Relaxed structures: Hg5O4Br2

In Hg5O4Br2, one Hg atom in 20 (site 1 of 3) was replaced by Al, Zn or In. All runs used one cell of 44 atoms, in which the atoms and the lattice relaxed.

Hg5O4Br2 (Ibam), relaxed in r2SCAN:
{"group": "Ibam", "cell": {"a": 6.247, "b": 12.058, "c": 11.677}, "sites": [["Br", "8j", 0.2314, 0.3924, 0], ["Hg", "4a", 0, 0, 0.25], ["Hg", "8g", 0, 0.3433, 0.25], ["Hg", "8j", 0.2148, 0.1421, 0], ["O", "16k", 0.2028, 0.1437, 0.178]]}

Hg5O4Br2 (Ibam), relaxed in r2SCAN+D4:
{"group": "Ibam", "cell": {"a": 6.218, "b": 11.981, "c": 11.65}, "sites": [["Br", "8j", 0.2299, 0.3933, 0], ["Hg", "4a", 0, 0, 0.25], ["Hg", "8g", 0, 0.3421, 0.25], ["Hg", "8j", 0.2136, 0.143, 0], ["O", "16k", 0.2012, 0.1448, 0.1781]]}

Hg5O4Br2 (Ibam), relaxed in HSE12+SOC:
{"group": "Ibam", "cell": {"a": 6.303, "b": 12.269, "c": 11.679}, "sites": [["Br", "8j", 0.2371, 0.3839, 0], ["Hg", "4a", 0, 0, 0.25], ["Hg", "8g", 0, 0.3572, 0.25], ["Hg", "8j", 0.221, 0.1346, 0], ["O", "16k", 0.2142, 0.1319, 0.1755]]}

Hg5O4Br2 (Ibam), relaxed in HSE06:
{"group": "Ibam", "cell": {"a": 6.313, "b": 12.284, "c": 11.731}, "sites": [["Br", "8j", 0.2357, 0.3849, 0], ["Hg", "4a", 0, 0, 0.25], ["Hg", "8g", 0, 0.3552, 0.25], ["Hg", "8j", 0.2206, 0.1352, 0], ["O", "16k", 0.2125, 0.1337, 0.1758]]}

Al substituting for Hg (site 1 of 3) in Hg5O4Br2 (Ibam), 1 in 20, relaxed in r2SCAN:
44
Lattice="3.1233 -6.0077 -5.9115 -3.1239 -6.0079 5.9114 -12.3355 -0.0006 0.081" pbc="T T T"
O 2.006 -7.298 -3.855
O -4.368 -7.63 -3.765
O -8.117 -5.071 -3.77
O -1.668 -4.276 -3.759
Hg -6.308 -8.163 -2.951
Hg 0.199 -4.546 -2.997
Hg 0.185 -8.152 -2.917
Al -9.229 -6.2 -2.895
Hg -3.061 -5.935 -2.938
Hg -6.321 -4.548 -2.873
O -1.754 -7.632 -2.103
O -4.455 -4.276 -2.11
O -8.127 -7.295 -2.014
O -10.34 -5.07 -2.02
Br -1.728 -10.568 -0.189
Br -1.287 -4.558 -0.052
Br -10.559 -1.642 -0.055
Hg -11.108 -10.648 0.049
Hg -1.778 -7.579 -0.015
Br -4.828 -7.196 -0.049
Hg -4.39 -4.168 -0.026
Hg -1.227 -1.531 -0.018
Br -7.956 -10.565 0.093
Hg -4.855 -10.175 0.067
Hg -8.019 -7.537 0.059
Hg -10.474 -4.641 0.074
Hg -7.469 -1.57 0.058
Br -4.418 -1.188 0.091
Br -11.024 -7.646 0.18
Br -7.52 -4.56 0.232
O -8.029 -7.719 2.122
O -1.853 -7.571 2.073
O -4.263 -4.08 2.064
O -10.517 -4.278 2.158
Hg -3.332 -5.962 2.785
Hg -6.185 -7.934 2.976
Hg -12.354 -7.573 3.018
Hg -12.354 -4.233 3.018
Hg -6.184 -3.572 2.976
Hg -9.039 -5.963 3.168
O -4.341 -7.719 3.831
O -10.519 -7.571 3.882
O -14.191 -4.277 3.878
O -8.104 -4.082 3.888

Al substituting for Hg (site 1 of 3) in Hg5O4Br2 (Ibam), 1 in 20, relaxed in PBEsol:
44
Lattice="3.0632 -5.8755 -5.9269 -3.0632 -5.8755 5.927 -12.1617 0 0.047" pbc="T T T"
O 1.967 -7.135 -3.851
O -4.29 -7.497 -3.825
O -8.007 -4.847 -3.802
O -1.706 -4.129 -3.807
Hg -6.207 -7.821 -2.993
Hg -3.025 -5.81 -2.953
Hg 0.173 -4.271 -3.013
Hg 0.155 -7.83 -2.917
Al -9.107 -5.995 -2.932
Hg -6.225 -4.272 -2.898
O -1.764 -7.497 -2.085
O -8.021 -7.136 -2.06
O -10.206 -4.846 -2.061
O -4.345 -4.129 -2.104
Br -1.709 -10.381 -0.173
Br -10.405 -1.554 -0.079
Hg -10.94 -10.37 0.017
Hg -4.808 -9.966 0.029
Hg -1.771 -7.456 0.011
Hg -7.906 -7.407 0.023
Br -4.756 -7.037 -0.037
Hg -10.337 -4.494 0.046
Br -1.264 -4.496 -0.037
Hg -4.307 -4.09 -0.013
Hg -7.346 -1.579 0.006
Hg -1.21 -1.533 -0.006
Br -7.852 -10.37 0.053
Br -10.874 -7.431 0.141
Br -4.361 -1.163 0.055
Br -7.405 -4.505 0.188
O -7.937 -7.623 2.094
O -1.849 -7.539 2.106
O -10.341 -4.175 2.138
O -4.186 -3.993 2.076
Hg -3.265 -5.857 2.851
Hg -6.09 -7.848 2.972
Hg -12.17 -7.532 2.995
Hg -12.169 -4.151 2.995
Hg -6.09 -3.612 2.972
Hg -8.914 -5.856 3.092
O -10.33 -7.537 3.838
O -4.242 -7.624 3.851
O -13.997 -4.176 3.852
O -7.993 -3.992 3.868

Al substituting for Hg (site 1 of 3) in Hg5O4Br2 (Ibam), 1 in 20, relaxed in r2SCAN+D4:
44
Lattice="3.0876 -5.9166 -5.9119 -3.0875 -5.9166 5.912 -12.2506 0.0001 0.0507" pbc="T T T"
O -4.33 -7.536 -3.806
O 1.987 -7.171 -3.835
O -8.074 -4.904 -3.789
O -1.7 -4.162 -3.786
Hg -6.253 -7.884 -2.982
Hg 0.186 -4.311 -3.003
Hg 0.158 -7.887 -2.911
Al -9.173 -6.042 -2.921
Hg -3.047 -5.843 -2.946
Hg -6.281 -4.31 -2.89
O -1.765 -7.536 -2.086
O -8.082 -7.171 -2.057
O -10.272 -4.904 -2.053
O -4.394 -4.162 -2.106
Br -1.719 -10.454 -0.178
Br -4.794 -7.079 -0.061
Br -10.488 -1.572 -0.087
Hg -11.024 -10.449 0.02
Hg -4.839 -10.023 0.038
Hg -7.962 -7.462 0.022
Hg -1.786 -7.514 0.006
Br -1.282 -4.531 -0.039
Hg -4.343 -4.107 -0.019
Hg -7.396 -1.598 0.013
Hg -1.22 -1.545 -0.003
Br -7.9 -10.448 0.058
Hg -10.408 -4.532 0.05
Br -4.388 -1.162 0.081
Br -10.944 -7.488 0.156
Br -7.463 -4.537 0.197
O -7.982 -7.658 2.091
O -1.858 -7.59 2.101
O -10.427 -4.202 2.136
O -4.227 -4.032 2.07
Hg -3.279 -5.897 2.83
Hg -6.135 -7.883 2.966
Hg -12.26 -7.607 2.991
Hg -12.26 -4.159 2.991
Hg -6.135 -3.637 2.966
Hg -8.99 -5.897 3.101
O -4.287 -7.658 3.841
O -10.411 -7.59 3.83
O -14.093 -4.202 3.846
O -8.043 -4.032 3.862

Zn substituting for Hg (site 1 of 3) in Hg5O4Br2 (Ibam), 1 in 20, relaxed in r2SCAN:
44
Lattice="3.1037 -5.9791 -5.8573 -3.1037 -5.9791 5.8573 -12.4086 0 0.0033" pbc="T T T"
O -4.408 -7.636 -3.765
O 1.92 -7.426 -3.754
O -8.109 -4.653 -3.758
O -1.789 -4.241 -3.76
Hg -6.281 -7.705 -2.951
Hg 0.078 -7.705 -2.904
Zn -9.306 -6.028 -2.926
Hg -3.101 -5.942 -2.927
Hg -6.287 -4.283 -2.908
Hg 0.084 -4.283 -2.947
O -1.795 -7.636 -2.09
O -8.122 -7.426 -2.101
O -10.502 -4.653 -2.094
O -4.414 -4.241 -2.095
Br -1.703 -10.598 -0.087
Br -10.696 -1.46 -0.103
Br -7.887 -10.613 -0.005
Hg -11.099 -10.434 0.019
Hg -4.866 -10.214 0.011
Hg -8.003 -7.587 -0.024
Hg -1.761 -7.64 0.002
Br -4.767 -7.23 -0.017
Br -1.419 -4.634 0.008
Hg -10.615 -4.455 -0.014
Hg -4.44 -4.235 -0.009
Hg -7.545 -1.661 0
Hg -1.304 -1.608 0.027
Br -4.539 -1.251 0.019
Br -11.019 -7.439 0.109
Br -7.603 -4.619 0.089
O -8.041 -7.698 2.051
O -1.856 -7.705 2.093
O -10.575 -4.268 2.068
O -4.345 -4.208 2.073
Hg -6.205 -7.859 2.93
Hg -12.409 -7.804 2.932
Hg -3.155 -5.972 2.88
Hg -12.409 -4.156 2.932
Hg -6.205 -4.023 2.93
Hg -9.255 -5.972 2.98
O -10.554 -7.705 3.767
O -4.369 -7.698 3.809
O -14.244 -4.268 3.795
O -8.065 -4.208 3.787

Zn substituting for Hg (site 1 of 3) in Hg5O4Br2 (Ibam), 1 in 20, relaxed in PBEsol:
44
Lattice="3.0648 -5.8901 -5.8611 -3.0648 -5.8901 5.8611 -12.2516 0 0.0041" pbc="T T T"
O -4.334 -7.546 -3.769
O 1.911 -7.346 -3.762
O -8.022 -4.553 -3.765
O -1.785 -4.152 -3.763
Hg -6.198 -7.61 -2.949
Hg 0.074 -7.61 -2.909
Zn -9.188 -5.938 -2.927
Hg -3.062 -5.853 -2.929
Hg -6.203 -4.2 -2.914
Hg 0.08 -4.2 -2.944
O -1.79 -7.546 -2.089
O -8.035 -7.346 -2.096
O -10.353 -4.553 -2.089
O -4.339 -4.152 -2.095
Br -1.706 -10.445 -0.084
Br -10.545 -1.434 -0.108
Br -7.79 -10.461 -0.016
Hg -10.965 -10.278 0.015
Hg -4.81 -10.059 0.01
Hg -7.906 -7.476 -0.019
Hg -1.744 -7.528 0.005
Br -4.719 -7.116 -0.013
Br -1.398 -4.571 0.019
Hg -10.476 -4.388 -0.008
Hg -4.379 -4.168 -0.007
Hg -7.444 -1.638 -0.002
Hg -1.283 -1.586 0.023
Br -4.469 -1.225 0.016
Br -10.895 -7.324 0.115
Br -7.482 -4.555 0.087
O -7.959 -7.611 2.052
O -1.853 -7.623 2.098
O -10.423 -4.176 2.07
O -4.268 -4.117 2.076
Hg -6.127 -7.762 2.932
Hg -12.253 -7.712 2.934
Hg -3.114 -5.883 2.867
Hg -12.253 -4.074 2.934
Hg -6.127 -3.94 2.932
Hg -9.139 -5.883 2.997
O -10.4 -7.623 3.766
O -4.294 -7.611 3.812
O -14.082 -4.176 3.798
O -7.985 -4.117 3.788

Zn substituting for Hg (site 1 of 3) in Hg5O4Br2 (Ibam), 1 in 20, relaxed in r2SCAN+D4:
44
Lattice="3.0885 -5.9289 -5.842 -3.0885 -5.9289 5.842 -12.3498 0 0.0021" pbc="T T T"
O -4.375 -7.586 -3.759
O -1.795 -4.185 -3.751
O 1.917 -7.379 -3.738
O -8.078 -4.592 -3.744
Hg -6.248 -7.66 -2.949
Hg 0.074 -7.66 -2.891
Zn -9.262 -5.975 -2.919
Hg -3.087 -5.89 -2.92
Hg -6.253 -4.219 -2.9
Hg 0.079 -4.219 -2.941
O -1.799 -7.586 -2.081
O -8.09 -7.379 -2.103
O -10.446 -4.592 -2.094
O -4.379 -4.185 -2.089
Br -1.702 -10.527 -0.085
Br -10.643 -1.428 -0.11
Br -7.853 -10.54 -0.016
Hg -11.053 -10.33 0.02
Hg -4.853 -10.114 0.007
Hg -1.765 -7.592 0.008
Hg -7.968 -7.539 -0.028
Br -4.755 -7.154 -0.021
Br -1.409 -4.611 0.017
Hg -10.559 -4.401 -0.016
Hg -4.409 -4.185 -0.005
Hg -7.497 -1.663 -0.007
Hg -1.295 -1.61 0.03
Br -4.507 -1.225 0.023
Br -10.969 -7.357 0.114
Br -7.56 -4.599 0.087
O -8.013 -7.652 2.046
O -1.86 -7.675 2.096
O -10.514 -4.208 2.063
O -4.312 -4.158 2.074
Hg -12.35 -7.788 2.923
Hg -6.175 -7.811 2.922
Hg -3.133 -5.923 2.881
Hg -12.35 -4.089 2.923
Hg -6.175 -3.972 2.922
Hg -9.218 -5.923 2.963
O -10.49 -7.675 3.748
O -4.338 -7.652 3.798
O -14.187 -4.208 3.782
O -8.039 -4.158 3.769

Zn substituting for Hg (site 1 of 3) in Hg5O4Br2 (Ibam), 1 in 20, relaxed in HSE12+SOC:
44
Lattice="3.1292 -6.1758 -5.8442 -3.1292 -6.1758 5.8442 -12.5226 0 -0.0033" pbc="T T T"
O -4.539 -7.732 -3.754
O 1.893 -7.565 -3.8
O -8.136 -4.943 -3.8
O -1.726 -4.542 -3.754
Hg -6.359 -7.805 -2.919
Hg 0.096 -7.805 -2.928
Zn -9.393 -6.242 -2.925
Hg -3.131 -6.14 -2.923
Hg -6.359 -4.593 -2.925
Hg 0.097 -4.593 -2.921
O -1.724 -7.732 -2.092
O -4.536 -4.542 -2.092
O -8.156 -7.565 -2.046
O -10.65 -4.943 -2.05
Br -1.705 -10.813 -0.051
Br -10.81 -1.649 -0.088
Hg -11.187 -10.901 0.003
Br -7.915 -10.847 0.008
Hg -4.856 -10.64 0.039
Hg -1.717 -7.79 -0.038
Hg -8.069 -7.722 -0.003
Br -4.771 -7.58 -0.026
Hg -10.728 -4.726 -0.009
Br -1.477 -4.671 -0.011
Br -7.687 -4.637 0.049
Hg -4.536 -4.464 -0.042
Hg -7.675 -1.614 0.035
Hg -1.323 -1.546 0.001
Br -4.621 -1.404 0.024
Br -11.104 -7.825 0.082
O -8.046 -7.753 2.035
O -1.787 -7.743 2.021
O -10.737 -4.609 2.033
O -4.472 -4.518 2.014
Hg -3.171 -6.157 2.774
Hg -6.261 -7.904 2.921
Hg -12.522 -7.826 2.919
Hg -12.522 -4.493 2.919
Hg -6.261 -4.38 2.921
Hg -9.351 -6.157 3.068
O -4.475 -7.753 3.807
O -10.734 -7.743 3.821
O -14.307 -4.609 3.805
O -8.049 -4.518 3.828

Zn substituting for Hg (site 1 of 3) in Hg5O4Br2 (Ibam), 1 in 20, relaxed in HSE06:
44
Lattice="3.1357 -6.179 -5.8708 -3.1357 -6.179 5.8708 -12.5463 0 -0.002" pbc="T T T"
O -4.537 -7.758 -3.768
O 1.905 -7.577 -3.815
O -8.158 -4.935 -3.813
O -1.738 -4.524 -3.769
Hg -6.371 -7.825 -2.933
Hg 0.097 -7.825 -2.939
Zn -9.41 -6.243 -2.937
Hg -3.137 -6.145 -2.936
Hg -6.371 -4.58 -2.935
Hg 0.097 -4.58 -2.937
O -1.737 -7.758 -2.105
O -8.179 -7.577 -2.058
O -10.662 -4.935 -2.061
O -4.536 -4.524 -2.103
Br -1.714 -10.828 -0.054
Br -10.821 -1.634 -0.091
Hg -11.207 -10.898 0.003
Br -7.939 -10.868 0.006
Hg -4.867 -10.64 0.038
Hg -1.721 -7.802 -0.036
Hg -8.083 -7.732 -0.003
Br -4.783 -7.574 -0.024
Hg -10.749 -4.719 -0.007
Br -1.471 -4.689 -0.008
Hg -4.543 -4.461 -0.04
Hg -7.688 -1.623 0.035
Hg -1.327 -1.553 0.001
Br -4.627 -1.395 0.022
Br -11.135 -7.813 0.087
Br -7.696 -4.65 0.053
O -8.07 -7.781 2.046
O -1.801 -7.772 2.036
O -10.748 -4.584 2.046
O -4.47 -4.5 2.028
Hg -3.174 -6.162 2.785
Hg -12.546 -7.852 2.934
Hg -6.273 -7.93 2.935
Hg -12.546 -4.471 2.934
Hg -6.273 -4.36 2.935
Hg -9.372 -6.162 3.084
O -10.744 -7.772 3.833
O -4.475 -7.781 3.823
O -14.344 -4.584 3.821
O -8.075 -4.5 3.841

In substituting for Hg (site 1 of 3) in Hg5O4Br2 (Ibam), 1 in 20, relaxed in r2SCAN:
44
Lattice="3.1197 -5.9788 -5.8842 -3.1197 -5.9788 5.8842 -12.4862 0 -0.0037" pbc="T T T"
O -4.378 -7.692 -3.83
O 1.871 -7.488 -3.784
O -8.11 -4.537 -3.804
O -1.862 -4.221 -3.81
Hg -6.253 -7.86 -2.976
Hg 0.017 -4.111 -2.96
Hg 0.008 -7.86 -2.911
In -9.366 -6.004 -2.945
Hg -3.122 -5.961 -2.943
Hg -6.262 -4.111 -2.927
O -1.867 -7.692 -2.057
O -8.115 -7.488 -2.103
O -10.621 -4.537 -2.087
O -4.383 -4.221 -2.077
Br -1.663 -10.657 0.023
Br -7.989 -10.628 -0.001
Hg -11.16 -10.359 -0.03
Hg -4.929 -10.199 -0.008
Hg -8.037 -7.65 0.007
Hg -1.813 -7.665 0.026
Br -11.054 -7.379 -0.003
Br -4.847 -7.207 -0.017
Br -7.702 -4.679 -0.026
Br -1.376 -4.649 -0.002
Hg -10.69 -4.38 0.023
Hg -4.435 -4.22 0.006
Hg -7.552 -1.687 -0.029
Hg -1.327 -1.672 -0.009
Br -10.797 -1.4 -0.003
Br -4.518 -1.229 0.015
O -8.116 -7.749 2.093
O -1.857 -7.71 2.114
O -10.626 -4.26 2.114
O -4.369 -4.176 2.089
Hg -6.242 -7.971 2.941
Hg -12.485 -7.796 2.939
Hg -3.215 -5.974 2.921
Hg -12.485 -4.16 2.939
Hg -6.242 -3.959 2.941
Hg -9.27 -5.974 2.96
O -10.628 -7.71 3.767
O -4.368 -7.749 3.789
O -14.345 -4.26 3.763
O -8.116 -4.176 3.792

In substituting for Hg (site 1 of 3) in Hg5O4Br2 (Ibam), 1 in 20, relaxed in PBEsol:
44
Lattice="3.0822 -5.889 -5.8893 -3.0822 -5.889 5.8893 -12.3409 0 -0.0063" pbc="T T T"
O -4.308 -7.598 -3.839
O 1.861 -7.416 -3.79
O -8.03 -4.42 -3.811
O -1.861 -4.145 -3.82
Hg -6.178 -7.769 -2.98
In -9.257 -5.911 -2.95
Hg 0.012 -4.02 -2.963
Hg 0.005 -7.769 -2.914
Hg -3.087 -5.875 -2.947
Hg -6.185 -4.02 -2.931
O -1.865 -7.598 -2.055
O -8.034 -7.416 -2.104
O -10.484 -4.42 -2.089
O -4.312 -4.145 -2.074
Br -7.908 -10.47 -0.01
Br -1.657 -10.503 0.026
Hg -11.035 -10.196 -0.032
Hg -4.882 -10.054 -0.013
Hg -7.949 -7.537 0.007
Hg -1.799 -7.548 0.028
Br -10.939 -7.259 -0.012
Br -4.802 -7.102 -0.007
Br -7.598 -4.614 -0.031
Br -1.348 -4.581 0.005
Hg -10.562 -4.307 0.022
Hg -4.374 -4.165 0.008
Hg -7.456 -1.659 -0.032
Hg -1.306 -1.648 -0.012
Br -10.658 -1.37 0.001
Br -4.454 -1.213 0.002
O -8.041 -7.655 2.095
O -1.851 -7.617 2.115
O -10.484 -4.172 2.114
O -4.299 -4.092 2.091
Hg -6.169 -7.868 2.942
Hg -12.339 -7.706 2.939
Hg -3.172 -5.884 2.932
Hg -12.339 -4.074 2.939
Hg -6.169 -3.88 2.942
Hg -9.166 -5.884 2.952
O -4.297 -7.655 3.79
O -10.487 -7.617 3.77
O -14.195 -4.172 3.764
O -8.039 -4.092 3.794

In substituting for Hg (site 1 of 3) in Hg5O4Br2 (Ibam), 1 in 20, relaxed in r2SCAN+D4:
44
Lattice="3.1079 -5.9412 -5.8686 -3.1079 -5.9412 5.8686 -12.4372 0 -0.0029" pbc="T T T"
O -4.352 -7.656 -3.819
O 1.871 -7.451 -3.768
O -8.087 -4.485 -3.792
O -1.864 -4.191 -3.798
Hg -6.228 -7.822 -2.971
Hg 0.008 -7.822 -2.9
In -9.329 -5.958 -2.937
Hg -3.11 -5.927 -2.935
Hg -6.234 -4.065 -2.923
Hg 0.014 -4.065 -2.948
O -1.868 -7.656 -2.051
O -8.091 -7.451 -2.103
O -10.57 -4.485 -2.081
O -4.356 -4.191 -2.073
Br -7.963 -10.575 -0.007
Br -1.665 -10.603 0.026
Hg -11.125 -10.271 -0.03
Hg -4.917 -10.137 -0.008
Hg -8.01 -7.615 0.004
Hg -1.816 -7.628 0.028
Br -11.018 -7.309 0.006
Br -4.837 -7.162 -0.019
Br -7.662 -4.662 -0.028
Br -1.365 -4.634 0.004
Hg -10.641 -4.33 0.025
Hg -4.411 -4.196 0.006
Hg -7.512 -1.687 -0.03
Hg -1.318 -1.673 -0.006
Br -10.748 -1.368 -0.011
Br -4.491 -1.22 0.017
O -8.092 -7.711 2.088
O -1.86 -7.679 2.114
O -10.575 -4.209 2.114
O -4.345 -4.15 2.087
Hg -6.218 -7.925 2.933
Hg -12.437 -7.772 2.932
Hg -9.242 -5.938 2.949
Hg -3.194 -5.938 2.918
Hg -12.437 -4.106 2.932
Hg -6.218 -3.941 2.933
O -14.298 -4.209 3.75
O -10.576 -7.679 3.753
O -4.343 -7.711 3.779
O -8.091 -4.15 3.779
